Relaxed structures: C

One point defect at a time was put into strained C: C vacancy (site 1 of 2); C vacancy (site 2 of 2). The perfect cell has 48 atoms. Its lattice was held, and the atoms relaxed.

C (P63/mmc), under +3% of biaxial strain in the (0001) plane, relaxed in rVV10:
{"group": "P6_3/mmc", "cell": {"a": 2.544, "c": 6.775}, "sites": [["C", "2b", 0, 0, 0.25], ["C", "2c", "1/3", "2/3", 0.25]]}

C (P63/mmc), under +3% of biaxial strain in the (0001) plane, relaxed in r2SCAN+rVV10:
{"group": "P6_3/mmc", "cell": {"a": 2.544, "c": 6.716}, "sites": [["C", "2b", 0, 0, 0.25], ["C", "2c", "1/3", "2/3", 0.25]]}

A neutral C vacancy (site 1 of 2) in C (P63/mmc), under +3% of biaxial strain in the (0001) plane, 48-atom cell, spin-polarized, relaxed in rVV10 (doubtful: the cell's symmetry or starting geometry may have kept it from a lower structure):
{"group": "R32", "cell": {"a": 8.814, "c": 20.324}, "sites": [["C", "3b", 0, 0, 0.5], ["C", "6c", 0, 0, 0.1663], ["C", "6c", 0, 0, 0.3333], ["C", "9d", 0, 0.1808, 0], ["C", "9d", 0, 0.5018, 0], ["C", "9d", 0, 0.6666, 0], ["C", "9e", 0, 0.3333, 0.5], ["C", "9e", 0, 0.5, 0.5], ["C", "9e", 0, 0.8333, 0.5], ["C", "18f", 0, 0.8334, 0.8335], ["C", "18f", 0, 0.5, 0.8332], ["C", "18f", 0.0012, 0.4994, 0.3333], ["C", "18f", 0.0019, 0.1664, 0.3333]]}

A neutral C vacancy (site 2 of 2) in C (P63/mmc), under +3% of biaxial strain in the (0001) plane, 48-atom cell, spin-polarized, relaxed in rVV10 (doubtful: the cell's symmetry or starting geometry may have kept it from a lower structure):
{"group": "R32", "cell": {"a": 8.814, "c": 20.324}, "sites": [["C", "6c", 0, 0, 0.3333], ["C", "9d", 0, 0.3336, 0], ["C", "9d", 0, 0.4982, 0], ["C", "9d", 0, 0.8191, 0], ["C", "9e", 0, 0.1667, 0.5], ["C", "9e", 0, 0.3334, 0.5], ["C", "9e", 0, 0.6666, 0.5], ["C", "9e", 0, 0.8333, 0.5], ["C", "18f", 0, 0.1666, 0.8335], ["C", "18f", 0, 0.8334, 0.1665], ["C", "18f", 0.0013, 0.5018, 0.3333], ["C", "18f", 0.0019, 0.8355, 0.3333]]}

A neutral C vacancy (site 2 of 2) in C (P63/mmc), under +3% of biaxial strain in the (0001) plane, 48-atom cell, spin-polarized, relaxed in r2SCAN+rVV10 (doubtful: the cell's symmetry or starting geometry may have kept it from a lower structure):
{"group": "R32", "cell": {"a": 8.814, "c": 20.148}, "sites": [["C", "6c", 0, 0, 0.3333], ["C", "9d", 0, 0.3335, 0], ["C", "9d", 0, 0.498, 0], ["C", "9d", 0, 0.8186, 0], ["C", "9e", 0, 0.1667, 0.5], ["C", "9e", 0, 0.3334, 0.5], ["C", "9e", 0, 0.6666, 0.5], ["C", "9e", 0, 0.8333, 0.5], ["C", "18f", 0, 0.1666, 0.8335], ["C", "18f", 0, 0.8334, 0.1665], ["C", "18f", 0.0018, 0.5024, 0.3333], ["C", "18f", 0.0021, 0.8358, 0.3333]]}
